Relaxed structures: K2SiP2

In K2SiP2, every K atom was replaced by Na, Rb or Cs. Each began in the structure of K2SiP2, and the atoms and the lattice relaxed within its symmetry.

K2SiP2 (Ibam), relaxed in r2SCAN+D3(BJ):
{"group": "Ibam", "cell": {"a": 6.783, "b": 12.853, "c": 6.056}, "sites": [["K", "8j", 0.1596, 0.3536, 0.5], ["P", "8j", 0.1671, 0.097, 0.5], ["Si", "4a", 0, 0, 0.25]]}

Na2SiP2 (Ibam), relaxed in PBEsol:
{"group": "Ibam", "cell": {"a": 6.398, "b": 11.295, "c": 5.983}, "sites": [["Na", "8j", 0.1458, 0.3571, 0.5], ["P", "8j", 0.1894, 0.1051, 0.5], ["Si", "4a", 0, 0, 0.25]]}

Rb2SiP2 (Ibam), relaxed in PBEsol:
{"group": "Ibam", "cell": {"a": 7.082, "b": 13.399, "c": 6.118}, "sites": [["P", "8j", 0.159, 0.0937, 0.5], ["Rb", "8j", 0.1635, 0.3538, 0.5], ["Si", "4a", 0, 0, 0.25]]}

Rb2SiP2 (Ibam), relaxed in r2SCAN+D3(BJ):
{"group": "Ibam", "cell": {"a": 7.082, "b": 13.419, "c": 6.112}, "sites": [["P", "8j", 0.1594, 0.0927, 0.5], ["Rb", "8j", 0.1587, 0.3526, 0.5], ["Si", "4a", 0, 0, 0.25]]}

Cs2SiP2 (Ibam), relaxed in r2SCAN:
{"group": "Ibam", "cell": {"a": 7.55, "b": 14.303, "c": 6.194}, "sites": [["Cs", "8j", 0.1665, 0.352, 0.5], ["P", "8j", 0.15, 0.0865, 0.5], ["Si", "4a", 0, 0, 0.25]]}

Rb2SiP2 (Ibam), held on the lattice of K2SiP2, relaxed in r2SCAN:
{"group": "Ibam", "cell": {"a": 6.868, "b": 12.978, "c": 6.095}, "sites": [["P", "8j", 0.1632, 0.0951, 0.5], ["Rb", "8j", 0.1534, 0.3521, 0.5], ["Si", "4a", 0, 0, 0.25]]}

Rb2SiP2 (Ibam), held on the lattice of K2SiP2, relaxed in PBEsol:
{"group": "Ibam", "cell": {"a": 6.797, "b": 12.863, "c": 6.075}, "sites": [["P", "8j", 0.1647, 0.0968, 0.5], ["Rb", "8j", 0.1555, 0.3529, 0.5], ["Si", "4a", 0, 0, 0.25]]}
